Relaxed structures: InBP2

In InBP2, every In atom was replaced by Al or Ga. Each began in the structure of InBP2, and the atoms and the lattice relaxed within its symmetry.

GaBP2 (P-4m2), held on the lattice of InBP2, relaxed in PBEsol:
{"group": "P-4m2", "cell": {"a": 3.556, "c": 5.544}, "sites": [["B", "1a", 0, 0, 0], ["Ga", "1c", 0.5, 0.5, 0.5], ["P", "2g", 0, 0.5, 0.7907]]}
